Relaxed structures: HfAuF6

In HfAuF6, every Hf atom was replaced by Ti or Zr. Each began in the structure of HfAuF6, and the atoms and the lattice relaxed within its symmetry.

HfAuF6 (Fm-3m), unstable to distortion according to a learned potential, relaxed in PBEsol (GPAW):
{"group": "Fm-3m", "cell": {"a": 8.504}, "sites": [["Au", "4a", 0, 0, 0], ["F", "24e", 0, 0, 0.2648], ["Hf", "4b", 0, 0, 0.5]]}

HfAuF6 (Fm-3m), unstable to distortion according to a learned potential, relaxed in SOGGA (VASP):
{"group": "Fm-3m", "cell": {"a": 8.437}, "sites": [["Au", "4a", 0, 0, 0], ["F", "24e", 0, 0, 0.2649], ["Hf", "4b", 0, 0, 0.5]]}

TiAuF6 (Fm-3m), unstable to distortion according to a learned potential, relaxed in PBEsol (GPAW):
{"group": "Fm-3m", "cell": {"a": 8.215}, "sites": [["Au", "4a", 0, 0, 0], ["F", "24e", 0, 0, 0.272], ["Ti", "4b", 0, 0, 0.5]]}

TiAuF6 (Fm-3m), unstable to distortion according to a learned potential, relaxed in SOGGA (VASP):
{"group": "Fm-3m", "cell": {"a": 8.174}, "sites": [["Au", "4a", 0, 0, 0], ["F", "24e", 0, 0, 0.2711], ["Ti", "4b", 0, 0, 0.5]]}

ZrAuF6 (Fm-3m), unstable to distortion according to a learned potential, relaxed in PBEsol (GPAW):
{"group": "Fm-3m", "cell": {"a": 8.498}, "sites": [["Au", "4a", 0, 0, 0], ["F", "24e", 0, 0, 0.2649], ["Zr", "4b", 0, 0, 0.5]]}

ZrAuF6 (Fm-3m), unstable to distortion according to a learned potential, relaxed in SOGGA (VASP):
{"group": "Fm-3m", "cell": {"a": 8.475}, "sites": [["Au", "4a", 0, 0, 0], ["F", "24e", 0, 0, 0.2635], ["Zr", "4b", 0, 0, 0.5]]}

TiAuF6 (Fm-3m), held on the lattice of HfAuF6, relaxed in r2SCAN (VASP) (doubtful):
{"group": "Fm-3m", "cell": {"a": 8.471}, "sites": [["Au", "4a", 0, 0, 0], ["F", "24e", 0, 0, 0.2754], ["Ti", "4b", 0, 0, 0.5]]}

TiAuF6 (Fm-3m), held on the lattice of HfAuF6, relaxed in PBEsol (GPAW):
{"group": "Fm-3m", "cell": {"a": 8.504}, "sites": [["Au", "4a", 0, 0, 0], ["F", "24e", 0, 0, 0.2762], ["Ti", "4b", 0, 0, 0.5]]}

TiAuF6 (Fm-3m), held on the lattice of HfAuF6, relaxed in SOGGA (VASP):
{"group": "Fm-3m", "cell": {"a": 8.437}, "sites": [["Au", "4a", 0, 0, 0], ["F", "24e", 0, 0, 0.2749], ["Ti", "4b", 0, 0, 0.5]]}
